Relaxed structures: Pd2GeSi

A uniaxial stress strained Pd2GeSi along [001]. Positive strain is tensile. Indices refer to the conventional cell of the ordered crystal (Pmc21). The atoms and the rest of the lattice relaxed, so that the only stress is the imposed one.

Pd2GeSi (Pmc21), -2% uniaxial strain along [001], relaxed in PBEsol (VASP):
{"group": "Pmc2_1", "cell": {"a": 3.558, "b": 6.161, "c": 5.508}, "sites": [["Ge", "2a", 0, 0.3297, 0.1761], ["Pd", "2a", 0, 0.0586, 0.5078], ["Pd", "2b", 0.5, 0.4341, 0.4977], ["Si", "2b", 0.5, 0.1689, 0.8184]]}

Pd2GeSi (Pmc21), -1% uniaxial strain along [001], relaxed in PBEsol (VASP):
{"group": "Pmc2_1", "cell": {"a": 3.538, "b": 6.153, "c": 5.564}, "sites": [["Ge", "2a", 0, 0.3289, 0.1771], ["Pd", "2a", 0, 0.0582, 0.5074], ["Pd", "2b", 0.5, 0.4346, 0.4978], ["Si", "2b", 0.5, 0.17, 0.8177]]}

Pd2GeSi (Pmc21), +1% uniaxial strain along [001], relaxed in PBEsol (VASP):
{"group": "Pmc2_1", "cell": {"a": 3.489, "b": 6.152, "c": 5.676}, "sites": [["Ge", "2a", 0, 0.3267, 0.1792], ["Pd", "2a", 0, 0.0572, 0.5064], ["Pd", "2b", 0.5, 0.4355, 0.498], ["Si", "2b", 0.5, 0.1726, 0.8164]]}

Pd2GeSi (Pmc21), +2% uniaxial strain along [001], relaxed in PBEsol (VASP):
{"group": "Pmc2_1", "cell": {"a": 3.455, "b": 6.157, "c": 5.733}, "sites": [["Ge", "2a", 0, 0.3254, 0.1806], ["Pd", "2a", 0, 0.0565, 0.506], ["Pd", "2b", 0.5, 0.4361, 0.498], ["Si", "2b", 0.5, 0.1741, 0.8153]]}

Pd2GeSi (Pmc21), +2% uniaxial strain along [001], other dimensions held, relaxed in PBEsol (VASP):
{"group": "Pmc2_1", "cell": {"a": 3.519, "b": 6.146, "c": 5.733}, "sites": [["Ge", "2a", 0, 0.3279, 0.1809], ["Pd", "2a", 0, 0.0561, 0.5051], ["Pd", "2b", 0.5, 0.4359, 0.4989], ["Si", "2b", 0.5, 0.1716, 0.8151]]}
